Tetragonal TiCoNi2 from first principles

This crystal was modelled from TiCoCu2 (P4mm; itself made from TiCu by substitution) by replacing Cu by Ni.

How was it computed?
PBEsol: plane-wave DFT (VASP), gave the structure
MACE-MPA-0: machine-learned potential, relaxed for itself
revTPSS: meta-GGA DFT (VASP), at the PBEsol geometry

Computing times, on virtual CPUs of a shared server
Method | k-points | One run
PBEsol (VASP) | 12×12×7 | 2.8 min on 1 CPU
revTPSS (VASP) | 12×12×7 | 9.4 min on 2 CPUs
MACE-MPA-0 | n/a | under 1 s on 1 CPU
One run is the wall time to compute the 4-atom cell from scratch, at fixed geometry with those k-points, plus any analysis of its bands, orbitals and charges, which differs between methods.

A machine-learned potential finds that this structure, once disturbed, distorts and gains at least 50 meV per atom. The density of states is a broadened average over interpolated bands, and can be 20% or more from the value at the Fermi level itself. The Fermi velocity is from interpolated bands, which at times puts it 10 to 20% too low. Bulk TiCoNi2 was computed with parallel spins. At its relaxed geometry under PBEsol, one antiparallel start ends within 15 meV per magnetic atom, so the true order is left open.

What does the calculation predict?
Property | PBEsol | MACE-MPA-0 | revTPSS
Formation energy (eV/atom) | −0.236 | −0.219 | n/a
Spin moment per atom (μB) | 0.30 | n/a | 0.31
Volume per atom (Å³) | 11.51 | 12.06 | n/a
Density of states at E_F (states/eV per atom) | 0.81 | n/a | 0.72
Mean Fermi velocity (10⁵ m/s) | 1.6 | n/a | 1.8

It has no band gap in PBEsol, and the states at the Fermi level are mainly Ni d and Co d.

What is known of its stability?
At 0 K, MACE-MPA-0 finds it unstable against strain.

Where are the atoms?
The crystal is tetragonal (P4mm). Its primitive cell in extended XYZ format, in Å:
4
Lattice="-2.9899 0 0 0 -2.9899 0 0 0 5.1513" pbc="T T T"
Ti -1.495 -1.495 3.221
Co 0 0 1.867
Ni 0 0 4.553
Ni -1.495 -1.495 0.662